Relaxed structures: SnSiGe2

In SnSiGe2, one Ge atom in 16 was replaced by As or Sb. All runs used one cell of 32 atoms, in which the atoms and the lattice relaxed.

SnSiGe2 (I-42d), relaxed in r2SCAN (VASP):
{"group": "I-42d", "cell": {"a": 5.842, "c": 11.544}, "sites": [["Ge", "8d", 0.2162, 0.25, 0.625], ["Si", "4b", 0, 0, 0.5], ["Sn", "4a", 0, 0, 0]]}

SnSiGe2 (I-42d), relaxed in LDA (CP2K):
{"group": "I-42d", "cell": {"a": 5.755, "c": 11.385}, "sites": [["Ge", "8d", 0.2183, 0.25, 0.625], ["Si", "4b", 0, 0, 0.5], ["Sn", "4a", 0, 0, 0]]}

As substituting for Ge in SnSiGe2 (I-42d), 1 in 16, relaxed in r2SCAN (VASP):
32
Lattice="-0.0024 -5.8752 -5.8717 0.0024 -5.8752 5.8717 -11.5017 0 -5.8763" pbc="T T T"
Sn -8.614 -5.887 -8.821
Si -11.493 -2.946 -8.806
Ge -10.042 -4.207 -7.346
Ge -7.191 -7.349 -7.129
Si -8.637 -8.821 -5.881
Sn -11.484 -5.872 -5.883
Si -5.755 -5.868 -5.876
Sn -0.017 -5.887 -5.861
Si -8.618 -2.93 -5.865
Ge -7.185 -10.276 -4.617
Ge -7.198 -4.418 -4.6
Ge -10.064 -7.547 -4.408
Ge -4.343 -7.135 -4.393
Ge -10.064 -1.669 -4.408
Ge -1.443 -4.401 -4.194
Si -2.867 -5.902 -2.957
Sn -5.769 -2.898 -2.974
Sn -5.758 -8.819 -2.933
Si -0.01 -8.805 -2.946
Sn -8.643 -5.872 -2.932
Ge -1.433 -7.339 -1.66
Ge -1.437 -1.474 -1.682
Ge -4.313 -10.478 -1.47
As -4.313 -4.619 -1.47
Ge -10.086 -4.207 -1.47
Ge -7.192 -7.339 -1.279
Sn -2.867 -8.819 -0.006
Si -5.758 -5.902 0.018
Sn -2.856 -2.898 0.034
Ge -4.283 -7.135 1.454
Ge -1.427 -4.418 1.661
Si -2.87 -5.868 2.937

As substituting for Ge in SnSiGe2 (I-42d), 1 in 16, relaxed in PBE (GPAW):
32
Lattice="0.0006 -5.9479 -5.9448 -0.0006 -5.9479 5.9448 -11.6728 0 -5.9436" pbc="T T T"
Sn -8.739 -5.96 -8.929
Si -11.658 -2.981 -8.909
Ge -10.186 -4.263 -7.431
Ge -7.299 -7.438 -7.214
Si -8.769 -8.929 -5.951
Sn -11.65 -5.945 -5.952
Sn -0.014 -5.96 -5.933
Si -5.839 -5.942 -5.946
Si -8.743 -2.966 -5.932
Ge -7.293 -10.4 -4.668
Ge -7.307 -4.48 -4.65
Ge -10.214 -7.638 -4.458
Ge -10.214 -1.688 -4.458
Ge -4.408 -7.23 -4.443
Ge -1.461 -4.452 -4.248
Sn -5.844 -8.93 -2.965
Si -0.012 -8.914 -2.985
Si -2.909 -5.967 -2.986
Sn -8.778 -5.945 -2.964
Sn -5.864 -2.935 -3.005
Ge -1.453 -7.43 -1.673
Ge -1.455 -1.49 -1.702
Ge -4.377 -10.607 -1.486
As -4.377 -4.665 -1.486
Ge -10.242 -4.263 -1.484
Ge -7.302 -7.43 -1.298
Sn -2.91 -8.93 -0.006
Si -5.846 -5.967 0.014
Sn -2.891 -2.935 0.034
Ge -4.347 -7.23 1.472
Ge -1.448 -4.48 1.678
Si -2.915 -5.942 2.974

As substituting for Ge in SnSiGe2 (I-42d), 1 in 16, relaxed in LDA (CP2K):
32
Lattice="-0.0019 -5.7901 -5.7876 0.0019 -5.7901 5.7876 -11.3109 0 -5.7913" pbc="T T T"
Sn -8.472 -5.802 -8.694
Si -11.301 -2.902 -8.68
Ge -9.876 -4.158 -7.239
Ge -7.073 -7.24 -7.037
Si -8.495 -8.692 -5.795
Sn -11.295 -5.788 -5.798
Si -5.66 -5.783 -5.793
Sn -0.014 -5.802 -5.778
Si -8.475 -2.89 -5.781
Ge -7.069 -10.125 -4.535
Ge -7.078 -4.356 -4.524
Ge -9.897 -7.425 -4.344
Ge -4.273 -7.044 -4.33
Ge -9.897 -1.634 -4.344
Ge -1.415 -4.335 -4.149
Sn -5.663 -8.693 -2.89
Sn -8.499 -5.788 -2.89
Si -2.812 -5.819 -2.92
Sn -5.679 -2.853 -2.933
Ge -1.409 -7.236 -1.625
Ge -1.411 -1.45 -1.647
Ge -4.241 -10.316 -1.448
As -4.241 -4.531 -1.448
Ge -9.917 -4.158 -1.449
Ge -7.073 -7.236 -1.272
Sn -2.82 -8.693 -0.007
Si -5.671 -5.819 0.024
Sn -2.803 -2.853 0.036
Ge -4.21 -7.044 1.434
Ge -1.405 -4.356 1.627
Si -2.823 -5.783 2.896
Si -0.008 -2.89 2.885

Sb substituting for Ge in SnSiGe2 (I-42d), 1 in 16, relaxed in r2SCAN (VASP):
32
Lattice="0.0308 -5.9007 -5.9048 -0.0308 -5.9007 5.9048 -11.5241 0 -5.8435" pbc="T T T"
Sn -8.661 -5.892 -8.791
Ge -10.102 -4.229 -7.32
Ge -7.215 -7.353 -7.112
Si -5.744 -5.884 -5.882
Si -8.66 -2.962 -5.859
Si -8.639 -8.847 -5.848
Ge -7.225 -4.454 -4.613
Ge -7.234 -10.323 -4.547
Ge -10.087 -7.583 -4.375
Ge -4.341 -7.18 -4.404
Ge -10.087 -1.688 -4.375
Ge -1.386 -4.423 -4.264
Si -2.77 -5.975 -3.041
Sn -5.884 -2.832 -3.01
Sn -5.762 -8.853 -2.906
Si -11.536 -8.847 -2.902
Sn -8.648 -5.905 -2.908
Si -11.515 -2.962 -2.891
Ge -1.406 -7.413 -1.669
Ge -1.405 -1.452 -1.699
Ge -4.325 -10.533 -1.453
Sb -4.325 -4.615 -1.453
Ge -10.073 -4.229 -1.43
Ge -7.245 -7.413 -1.237
Sn -2.889 -8.853 -0.001
Sn -11.514 -5.892 0.042
Sn -0.002 -5.905 0.001
Si -5.881 -5.975 0.135
Sn -2.766 -2.832 0.103
Ge -4.309 -7.18 1.498
Ge -1.426 -4.454 1.707
Si -2.907 -5.884 2.976

Sb substituting for Ge in SnSiGe2 (I-42d), 1 in 16, relaxed in PBE (GPAW):
32
Lattice="0.0161 -5.9719 -5.9721 -0.0161 -5.9719 5.9721 -11.739 0 -5.9401" pbc="T T T"
Sn -8.829 -5.968 -8.919
Ge -10.288 -4.281 -7.431
Ge -7.36 -7.44 -7.217
Si -5.859 -5.958 -5.966
Si -8.806 -8.958 -5.941
Sn -11.735 -5.976 -5.942
Si -8.822 -2.997 -5.948
Ge -7.364 -4.507 -4.679
Ge -7.369 -10.444 -4.621
Ge -10.274 -7.667 -4.451
Ge -4.427 -7.269 -4.466
Ge -10.274 -1.703 -4.451
Ge -1.423 -4.472 -4.313
Si -2.834 -6.044 -3.074
Sn -5.992 -2.876 -3.055
Si -11.741 -8.958 -2.961
Sn -5.871 -8.965 -2.955
Sn -8.813 -5.976 -2.96
Si -11.725 -2.997 -2.954
Ge -1.435 -7.495 -1.685
Ge -1.432 -1.468 -1.717
Ge -4.404 -10.653 -1.481
Sb -4.404 -4.666 -1.481
Ge -10.26 -4.281 -1.471
Ge -7.373 -7.495 -1.277
Sn -2.938 -8.965 -0.007
Sn -11.719 -5.968 0.017
Si -5.974 -6.044 0.112
Sn -2.816 -2.876 0.093
Ge -4.382 -7.269 1.504
Ge -1.444 -4.507 1.717
Si -2.95 -5.958 3.004

Sb substituting for Ge in SnSiGe2 (I-42d), 1 in 16, relaxed in LDA (CP2K):
32
Lattice="0.0283 -5.8126 -5.8172 -0.0283 -5.8126 5.8172 -11.3585 0 -5.761" pbc="T T T"
Sn -8.537 -5.803 -8.662
Ge -9.959 -4.177 -7.214
Ge -7.113 -7.242 -7.02
Si -8.515 -8.716 -5.765
Si -5.663 -5.795 -5.797
Si -8.537 -2.918 -5.776
Ge -7.131 -10.167 -4.47
Ge -7.122 -4.387 -4.535
Ge -9.942 -7.457 -4.314
Ge -4.281 -7.085 -4.34
Ge -9.942 -1.648 -4.314
Ge -1.367 -4.355 -4.214
Si -2.728 -5.889 -2.999
Sn -5.8 -2.79 -2.967
Si -11.369 -8.716 -2.862
Sn -5.679 -8.723 -2.864
Sn -8.524 -5.817 -2.867
Si -11.348 -2.918 -2.852
Ge -1.384 -1.429 -1.664
Ge -1.385 -7.303 -1.631
Ge -4.263 -10.364 -1.433
Sb -4.263 -4.536 -1.433
Ge -9.926 -4.177 -1.413
Ge -7.141 -7.303 -1.235
Sn -2.847 -8.723 -0.003
Sn -11.347 -5.803 0.035
Sn -0.002 -5.817 0
Si -5.798 -5.889 0.132
Sn -2.726 -2.79 0.1
Ge -4.245 -7.085 1.474
Ge -1.404 -4.387 1.669
Si -2.863 -5.795 2.931
